Computed properties of Pd8GaTe2 (P-1)

The starting structure is a calculated one from the Alexandria database (agm003529818).

How was it computed?
Our DFT code relaxed the cell in r2SCAN, with our DFT code's soft PAW datasets, plane waves to 500 eV, Gaussian smearing of 0.1 eV. That geometry also served for the hybrid HSE06 (our DFT code). A copy was also relaxed with PBEsol (our DFT code) and the machine-learned potential PET-OMAD-S.

Computing times, on virtual CPUs of a shared AMD EPYC server
Method | k-points | One run
r2SCAN (our DFT code) | 8×6×5 | 1.8 min on 2 CPUs
r2SCAN (VASP) | 8×6×5 | not given
PBEsol (our DFT code) | 8×6×5 | 2 min on 1 CPU
r2SCAN+SOC (our DFT code) | 8×6×5 | 1.8 min on 6 CPUs
HSE06 (our DFT code) | 8×6×5 | 73 s on 12 CPUs
PET-OMAD-S | n/a | under 1 s on 1 CPU
PBEsol+DMFT (w2dynamics) | 8×6×6 | not given
One run is the wall time to compute the 11-atom cell from scratch, at fixed geometry with those k-points, plus any analysis of its bands, orbitals and charges, which differs between methods. DMFT's k-points and times are for primitive cells, which can have fewer atoms, and one run covers its bands and all the iterations of its loop.

To within 0.02 Å, the relaxed crystal has the higher symmetry C2/m. In a test of crystals so near a higher symmetry, about one in twenty had stopped over 1 meV per atom short of its minimum. HSE06 tends to make a metal's bands too wide and its moments too large, so a GGA is often nearer to measurement. The density of states is a broadened average over interpolated bands, and can be 20% or more from the value at the Fermi level itself.

What does the calculation predict?
Property | r2SCAN | HSE06 | PBEsol | PET-OMAD-S
Formation energy (eV/atom) | −0.366 | n/a | −0.366 | −0.352
Volume per atom (Å³) | 16.65 | n/a | 16.19 | 16.35
Bulk modulus (GPa) | n/a | n/a | 158 | 154
Density of states within 0.4 eV of E_F (states/eV per atom) | 0.40 | 0.31 | 0.42 | n/a
Shear modulus (GPa) | n/a | n/a | 30 | 30
Debye temperature from elasticity (K) | n/a | n/a | 219 | 222
Highest phonon at Γ (cm⁻¹) | n/a | n/a | 231 | 226

It has no band gap in r2SCAN. It has none in HSE06 either. Dynamical mean-field theory (PBEsol+DMFT in w2dynamics; U = 5.1 eV and J = 0.7 eV on Pd d; a static U of 2 eV on Te p) describes the paramagnet at 600 K. Such results depend on U and J, and some true Mott insulators stay metals. The paramagnet is a Fermi liquid. It has a mass enhancement of 1.0 and no large unscreened d moment.

What is known of its stability?
At 0 K, PBEsol finds no imaginary vibration at the zone centre.

Where are the atoms?
The crystal is triclinic, P-1 (No. 2), with a = 4.268 Å, b = 6.631 Å, c = 7.430 Å, α = 66.5°, β = 73.3°, γ = 90.0°. Its sites are Ga 1a (0, 0, 0); Pd 2i (0.084, 0.430, 0.832), 2i (0.831, 0.058, 0.339), 2i (0.317, 0.726, 0.368), 2i (0.471, 0.179, 0.059); Te 2i (0.328, 0.332, 0.345).